Relaxed structures: HfTi3Ni3Si5

One point defect at a time was put into HfTi3Ni3Si5: Si-on-Ti antisite (next to 3 Ni, 7 Si and 2 Ti); Ti vacancy (next to 4 Ni, 6 Si and 2 Ti). The perfect cell has 24 atoms. Its lattice was held, and the atoms relaxed.

HfTi3Ni3Si5 (Pm), relaxed in r2SCAN:
{"group": "Pm", "cell": {"a": 6.635, "b": 3.497, "c": 7.442, "beta": 106.14}, "sites": [["Hf", "1a", 0.1891, 0, 0.5419], ["Ni", "1a", 0.498, 0, 0.3677], ["Ni", "1a", 0.8149, 0, 0.2126], ["Ni", "1b", 0.128, 0.5, 0.2632], ["Si", "1a", 0.5174, 0, 0.8892], ["Si", "1a", 0.8614, 0, 0.7184], ["Si", "1b", 0.1248, 0.5, 0.7857], ["Si", "1b", 0.516, 0.5, 0.6262], ["Si", "1b", 0.5175, 0.5, 0.1411], ["Ti", "1a", 0.1968, 0, 0.0393], ["Ti", "1b", 0.813, 0.5, 0.4622], ["Ti", "1b", 0.8231, 0.5, 0.9526]]}

HfTi3Ni3Si5 (Pm), relaxed in PBEsol:
{"group": "Pm", "cell": {"a": 6.546, "b": 3.504, "c": 7.395, "beta": 106.04}, "sites": [["Hf", "1a", 0.1861, 0, 0.541], ["Ni", "1a", 0.4996, 0, 0.3686], ["Ni", "1a", 0.8233, 0, 0.214], ["Ni", "1b", 0.142, 0.5, 0.2659], ["Si", "1a", 0.5142, 0, 0.8891], ["Si", "1a", 0.8557, 0, 0.7166], ["Si", "1b", 0.1273, 0.5, 0.7864], ["Si", "1b", 0.511, 0.5, 0.1426], ["Si", "1b", 0.5128, 0.5, 0.6233], ["Ti", "1a", 0.1913, 0, 0.0378], ["Ti", "1b", 0.8143, 0.5, 0.4603], ["Ti", "1b", 0.8224, 0.5, 0.9544]]}

A neutral Ti vacancy (next to 4 Ni, 6 Si and 2 Ti) in HfTi3Ni3Si5 (Pm), 24-atom cell, relaxed in r2SCAN:
23
Lattice="0 -6.994 0 6.6322 -3.497 -0.179 -1.8753 3.497 7.202" pbc="T T T"
Ti 1.162 -5.224 0.197
Ti 1.162 -1.77 0.197
Si 3.144 -3.497 0.755
Si 2.971 -6.994 0.966
Si 5.45 -8.868 1.244
Si 5.45 -5.12 1.244
Si 0.41 -3.497 2.021
Si 0.514 0 2.132
Si 2.469 -5.218 2.647
Si 2.469 -1.776 2.647
Hf 4.561 -6.994 3.035
Hf 4.533 -3.497 3.166
Ti 0.142 -5.161 4.067
Ti 0.142 -1.833 4.067
Ni 2.133 -3.497 4.213
Ni 1.998 0 4.287
Ni 3.955 -5.35 5.007
Ni 3.955 -1.643 5.007
Ni -0.929 0 5.598
Ni 0.638 -3.497 6.027
Si 1.844 -5.514 6.103
Si 1.844 -1.48 6.103
Ti 3.508 -3.497 6.762

A neutral Ti vacancy (next to 4 Ni, 6 Si and 2 Ti) in HfTi3Ni3Si5 (Pm), 24-atom cell, relaxed in PBEsol:
23
Lattice="0 -7.0087 0 6.5436 -3.5044 -0.1774 -1.8497 3.5044 7.16" pbc="T T T"
Ti 1.118 -5.254 0.204
Ti 1.118 -1.754 0.204
Si 3.064 -3.504 0.757
Si 2.943 -7.009 0.931
Si 5.303 -8.894 1.213
Si 5.303 -5.123 1.213
Si 0.366 -3.504 1.965
Si 0.479 0 2.108
Si 2.44 -5.227 2.624
Si 2.44 -1.782 2.624
Hf 4.488 -7.009 3.039
Hf 4.476 -3.504 3.188
Ti 0.155 -5.158 3.99
Ti 0.155 -1.851 3.99
Ni 2.131 -3.504 4.23
Ni 1.972 0 4.29
Ni 3.997 -5.398 5.062
Ni 3.997 -1.61 5.062
Ni -0.753 0 5.551
Ni 0.55 -3.504 5.96
Si 1.803 -5.504 6.065
Si 1.803 -1.505 6.065
Ti 3.467 -3.504 6.71
